Crystal record: HIrS2 (Pmn21)

This crystal was modelled from HRhS2 (Pmn21) by replacing Rh by Ir.

r2SCAN+D3(BJ): meta-GGA DFT (VASP), gave the structure
G0W0@r2SCAN: many-body GW (VASP), at the r2SCAN+D3(BJ) geometry

Computing times, on virtual CPUs of a shared Intel Xeon server
Method | k-points | One run
r2SCAN+D3(BJ) (VASP) | 10×5×8 | 5.2 min on 2 CPUs
r2SCAN+rVV10 (VASP) | 10×5×8 | 14 min on 1 CPU
TASK (VASP) | 10×5×8 | 3.2 min on 1 CPU
revPBE0 (VASP) | 6×3×5 | 5.3 min on 16 CPUs
HSE06+D3(BJ) (VASP) | 6×3×5 | 5.7 min on 16 CPUs
G0W0@r2SCAN (VASP) | 4×2×3 | 17 min on 16 CPUs
evGW0@r2SCAN (VASP) | 4×2×3 | 20 min on 16 CPUs
RPA@r2SCAN (VASP) | n/a | 57 min on 16 CPUs
G0W0+BSE (VASP) | 8×4×6 | 20 min on 16 CPUs
One run is the wall time to compute the 8-atom cell from scratch, at fixed geometry with those k-points, plus any analysis of its bands, orbitals and charges, which differs between methods. The time of a method with +BSE in its name includes its semilocal bands and screening, but not the run whose gap it borrows. The RPA's time for a cell covers about twenty starts of its program, on the primitive cell and several k-meshes, which count as one run.

The G0W0@r2SCAN k-mesh misses a band edge, which was reached by a step of 0.12 eV along the r2SCAN+D3(BJ) bands. Spin-orbit coupling is left out of the properties listed below, though the crystal holds Ir. The formation energy's elemental references include the S8 molecule. Optical values are for the mean permittivity over polarisations, from direct transitions, broadened by 0.1 eV or more, and lack excitons, local fields and phonons. They have a k-mesh of their own (16×8×14), which can leave them a few per cent off. For G0W0@r2SCAN they come from the transitions of r2SCAN+D3(BJ), all moved by the difference between the direct gaps, which can jump by a few tenths of an eV where that gap changes its k-point or its bands. The onset of absorption is not the band gap. In tests on known crystals, it was typically 23% too low in PBEsol and 8% too low in r2SCAN.

The crystal is orthorhombic (Pmn21). Its primitive cell in JSON:
{"lattice_angstrom": [[0.0, 3.5896, 0.0], [0.0, 0.0, 7.5987], [4.6121, 0.0, 0.0]], "species": ["H", "H", "S", "S", "S", "S", "Ir", "Ir"], "fractional": [[0.0, 0.5991, 0.773], [0.5, 0.4009, 0.273], [0.0, 0.066, 0.4919], [0.5, 0.934, 0.9919], [0.0, 0.6546, 0.4953], [0.5, 0.3454, 0.9953], [0.0, 0.1391, 0.9951], [0.5, 0.8609, 0.4951]]}

Method | Band gap (eV) | Formation energy (eV/atom) | Volume per atom (Å³) | Onset of strong absorption (10 per μm), in eV
r2SCAN+D3(BJ) | 0.87 | −0.412 | 15.73 | 1.41
G0W0@r2SCAN | 1.56 | n/a | n/a | 2.02

In r2SCAN+D3(BJ) the gap is nearly direct; the valence edge is mainly Ir d and S p; the conduction edge is mainly Ir d. The self-consistent evGW0@r2SCAN in the program VASP gives a band gap of 1.67 eV. revPBE0 typically makes a semiconductor's gap 0.6 eV too wide. The hybrid revPBE0 in the program VASP disagrees on the band gap, giving 2.50 eV.

At 0 K, rev-vdW-DF2 in the program VASP finds no imaginary vibration at the zone centre. The RPA's numerical error is about 5 meV per atom in a crystal with a clear gap and 15 in one without, or at times three times that, so it doesn't resolve smaller differences. In RPA@r2SCAN (VASP), at the r2SCAN+D3(BJ) geometry, this crystal's formation energy from the elements is −0.371 eV/atom.